Y2Ni3SnGe4 (P-4m2)

Y2Ni3SnGe4 was derived from Y2Ni3AlGe4 (P-4m2) by replacing Al by Sn.

We optimised the atoms and lattice with plane-wave r2SCAN in our DFT code, keeping the symmetry. For comparison we relaxed it with the hybrid HSE06 (our DFT code), PBEsol (our DFT code) and the machine-learned potential MACE-MPA-0.

Computing times, on virtual CPUs of a shared AMD EPYC server
Method | k-points | One run
r2SCAN (our DFT code) | 8×8×3 | 76 s on 1 CPU
r2SCAN (GPAW) | 8×8×3 | not given
PBEsol (our DFT code) | 8×8×3 | 46 s on 1 CPU
r2SCAN+rVV10 (our DFT code) | 8×8×3 | 51 s on 1 CPU
HSE06 (our DFT code) | 8×8×3 | 92 s on 6 CPUs
MACE-MPA-0 | n/a | under 1 s on 1 CPU
One run is the wall time to compute the 10-atom cell from scratch, at fixed geometry with those k-points, plus any analysis of its bands, orbitals and charges, which differs between methods.

A machine-learned potential finds that this structure, once disturbed, distorts and gains at least 5 meV per atom. The properties listed below are for a state with no moment on Ni. HSE06 tends to make a metal's bands too wide and its moments too large, so a GGA is often nearer to measurement. The density of states is a broadened average over interpolated bands, and can be 20% or more from the value at the Fermi level itself.

Method | Formation energy (eV/atom) | Volume per atom (Å³) | Density of states at E_F (states/eV per atom) | Highest phonon at Γ (cm⁻¹)
r2SCAN | −0.560 | 17.24 | 0.30 | n/a
HSE06 | −0.611 | 17.09 | 0.23 | n/a
PBEsol | −0.613 | 16.92 | 0.33 | 301
MACE-MPA-0 | −0.546 | 17.65 | n/a | 286

It has no band gap in r2SCAN. It has none in HSE06 either.

At 0 K, MACE-MPA-0 finds it unstable against strain.

The crystal is tetragonal (P-4m2). Its primitive cell in extended XYZ format, in Å:
10
Lattice="4.0621 0 0 0 4.0621 0 0 0 10.4479" pbc="T T T"
Sn 2.031 2.031 0
Ni 0 0 0
Ni 0 2.031 6.465
Ni 2.031 0 3.983
Ge 2.031 2.031 5.224
Ge 0 0 5.224
Ge 0 2.031 8.74
Ge 2.031 0 1.708
Y 0 2.031 2.838
Y 2.031 0 7.61